Crystal record: Rb2NiSn2O6 (C2221)

The starting structure is that of K2ZnGe2O6 (C2221), with Zn replaced by Ni, K replaced by Rb, and Ge replaced by Sn.

Method
VASP relaxed the atoms and the lattice in PBE+U, with PBE PAW potentials (O, Ni_pv, Rb_sv, Sn_d), a 520 eV cutoff, Gaussian smearing of 0.05 eV, U = 6.2 eV on Ni d and 4×4×2 k-points along the computed cell's own vectors. r2SCAN was run once at that geometry, with no U, from the same starting spins. The spins are collinear and spin–orbit coupling is left out, so no moment has an orbital part. An atom's moment is the part within a sphere round it, so the atoms' moments needn't add up to the cell's. In a test, such moments on V to Ni lay typically 0.2 to 0.4 μB from measured ordered moments. In a test, a search of spin orders like the one below ended with antiparallel spins for three in four known antiferromagnets, and with parallel ones for seven in eight ferromagnets.

Computing times, on virtual CPUs of a shared Intel Xeon server
Method | k-points | Work | Runs | Total CPU time
PBE+U (VASP) | 4×4×2 | 1 cell of 22 atoms, relaxed | 5 | 3.3 h
r2SCAN (VASP) | 4×4×2 | 1 cell of 22 atoms, fixed geometry | 1 | 73 min
A total includes any relaxation, mostly from another method's geometry, and further runs for band edges, spin states, other properties or references, whose cells and meshes can differ.

The PBE+U formation energy is against the pure elements, each relaxed by the same method but with no U on Ni. It includes the fitted corrections of Wang et al. (2021) that the Materials Project uses: −0.687 eV for each O and −2.541 eV for each Ni. In a test on known compounds, such values lay typically 0.05 eV per atom from measured enthalpies, and over 0.18 in one case of ten. It doesn't show whether the crystal is stable against other compounds.

Results
Net spin moment of the 22-atom cell: PBE+U gives 4.00 μB, r2SCAN gives 4.01 μB
Formation energy: PBE+U gives −1.728 eV/atom
Volume: PBE+U gives 19.71 Å³ per atom

In PBE+U the state given has parallel spins, and a gap at the computed k-points. Its spins started with sizes of 3 μB on Ni. The crystal was first relaxed from a start with parallel spins, and one other pattern of signs was then tried at that geometry. The first state is the one given. The other had antiparallel spins that cancel, and lay within 1 meV per atom of Ni of it, above or below. So small a difference leaves the true order open. The relaxation kept the symmetry of the atoms and their starting spins. Any distortions of under 0.02 Å were then averaged out.

Structure
The crystal is orthorhombic, C2221 (No. 20), with a = 6.935 Å, b = 10.767 Å, c = 11.615 Å. These and the sites are of the conventional cell, and the computed one has 22 atoms.

Element | Site | Position | Spin moment in PBE+U (μB) | Spin moment in r2SCAN (μB)
O | 8c | 0.2045, 0.1747, 0.1983 | 0.04 | 0.08
O | 8c | 0.0907, 0.4053, 0.3733 | 0.03 | 0.06
O | 4a | 0.0205, 0, 0 | 0.01 | 0.01
O | 4b | 0, 0.0967, 3/4 | 0.00 | −0.01
Ni | 4b | 0, 0.2903, 1/4 | 1.78 | 1.64
Rb | 8c | 0.1098, 0.6757, 0.0751 | 0.00 | 0.00
Sn | 8c | 0.1725, 0.0026, 0.1481 | 0.00 | 0.00